Relaxed structures: TaInS2

Films of TaInS2 with (11-20) faces were cut to different thicknesses. Each has the bulk's composition, and bare surfaces. Indices refer to the conventional cell of the ordered crystal (P-6m2). The in-plane lattice was held at the bulk's, and all atoms relaxed.

The (11-20) surface of TaInS2 (P-6m2), 4.9 Å film, relaxed in PBEsol (Quantum ESPRESSO):
12
Lattice="8.7214 0 0 0 5.6735 0 0 0 16.2764" pbc="T T F"
S 2.703 1.651 6.423
S 6.018 1.651 6.423
In 0 4.399 6.561
Ta 4.361 0.044 6.806
In 0 1.565 8.138
Ta 4.361 2.519 8.138
S 2.718 4.396 8.138
S 6.004 4.396 8.138
Ta 4.361 0.044 9.47
In 0 4.399 9.716
S 2.703 1.651 9.853
S 6.018 1.651 9.853

The (11-20) surface of TaInS2 (P-6m2), 6.6 Å film, relaxed in PBEsol (Quantum ESPRESSO):
16
Lattice="8.7214 0 0 0 5.6735 0 0 0 17.9146" pbc="T T F"
S 2.706 0.944 6.439
S 6.016 0.944 6.439
Ta 4.361 5.005 6.833
In 0 3.692 7.322
In 0 0.85 7.392
Ta 4.361 1.877 8.136
S 2.754 3.746 8.119
S 5.968 3.746 8.119
S 2.754 0.909 9.796
S 5.968 0.909 9.796
Ta 4.361 4.714 9.778
In 0 3.687 10.523
In 0 0.855 10.592
Ta 4.361 2.168 11.082
S 2.706 3.78 11.476
S 6.016 3.78 11.476

The (11-20) surface of TaInS2 (P-6m2), 8.2 Å film, relaxed in PBEsol (Quantum ESPRESSO):
20
Lattice="8.7214 0 0 0 5.6735 0 0 0 19.5527" pbc="T T F"
S 2.735 1.084 6.326
S 5.986 1.084 6.326
In 0 0.437 6.737
Ta 4.361 5.142 6.766
Ta 4.361 1.977 8.116
S 2.787 3.873 8.126
S 5.935 3.873 8.126
In 0 3.316 8.158
In 0 0.479 9.776
S 2.782 1.111 9.776
S 5.94 1.111 9.776
Ta 4.361 4.9 9.776
Ta 4.361 1.977 11.437
In 0 3.316 11.395
S 2.787 3.873 11.426
S 5.935 3.873 11.426
In 0 0.437 12.816
Ta 4.361 5.142 12.787
S 2.735 1.084 13.227
S 5.986 1.084 13.227

The (11-20) surface of TaInS2 (P-6m2), 9.8 Å film, relaxed in PBEsol (Quantum ESPRESSO):
24
Lattice="8.7214 0 0 0 5.6735 0 0 0 21.1909" pbc="T T F"
S 2.729 0.94 6.374
S 5.992 0.94 6.374
Ta 4.361 4.978 6.779
In 0 0.81 7.142
In 0 3.654 7.935
Ta 4.361 1.87 8.102
S 2.771 3.741 8.121
S 5.95 3.741 8.121
S 2.805 0.986 9.786
S 5.916 0.986 9.786
Ta 4.361 4.761 9.758
In 0 0.961 10.157
In 0 3.798 11.034
Ta 4.361 1.924 11.433
S 2.805 3.823 11.405
S 5.916 3.823 11.405
S 2.771 0.904 13.07
S 5.95 0.904 13.07
Ta 4.361 4.706 13.089
In 0 0.818 13.256
In 0 3.646 14.049
Ta 4.361 2.142 14.412
S 2.729 3.777 14.817
S 5.992 3.777 14.817
